Computed properties of As2SSeCl2 (P21/m)

This crystal was modelled from Sb2SSeI2 (P21/m; itself made from SbSeI by substitution) by replacing I by Br, then replacing Sb by As, then replacing Br by Cl.

Method
Structure relaxed by PBE+D3(BJ) in our DFT code. Also run on that structure: the hybrid HSE06@PBE (GPAW).

Computing times, on virtual CPUs of a shared Intel Xeon (Granite Rapids) server
Method | k-points | One run
PBE+D3(BJ) (our DFT code) | 3×7×3 | 93 s on 1 CPU
HSE06@PBE (GPAW) | 2×4×2 | not given
One run is the wall time to compute the 12-atom cell from scratch, at fixed geometry with those k-points, plus any analysis of its bands, orbitals and charges, which differs between methods.

The HSE06@PBE k-mesh misses a band edge, which was reached by a step of 0.14 eV along the PBE+D3(BJ) bands. The formation energy's elemental references include the S8 molecule. In PBE+D3(BJ), the valence edge lies off the points of symmetry and was only roughly located, which at times puts the hole mass 10% or more off.

Structure
data_As2SSeCl2
_symmetry_space_group_name_H-M 'P21/m'
_symmetry_Int_Tables_number 11
_cell_length_a 7.738
_cell_length_b 3.658
_cell_length_c 9.714
_cell_angle_alpha 90
_cell_angle_beta 90.9
_cell_angle_gamma 90
loop_
_atom_site_label
_atom_site_fract_x
_atom_site_fract_y
_atom_site_fract_z
S1 0.1716 0.25 0.0396
Se1 0.6881 0.25 0.4672
As1 0.3998 0.25 0.3579
As2 0.8945 0.25 0.1265
Cl1 0.0235 0.75 0.2985
Cl2 0.5364 0.75 0.1896

Properties
Property | PBE+D3(BJ) | HSE06@PBE
Band gap (eV) | 1.28 | 1.96
Formation energy (eV/atom) | −0.448 | n/a
Volume per atom (Å³) | 22.91 | n/a
Harmonic-mean hole mass (m_e) | 1.12 | n/a

In PBE+D3(BJ) the gap is indirect; the conduction edge is mainly As p. The machine-learned potential MACE-MPA-0+D3(BJ) has no result, as it relaxes the crystal to another structure.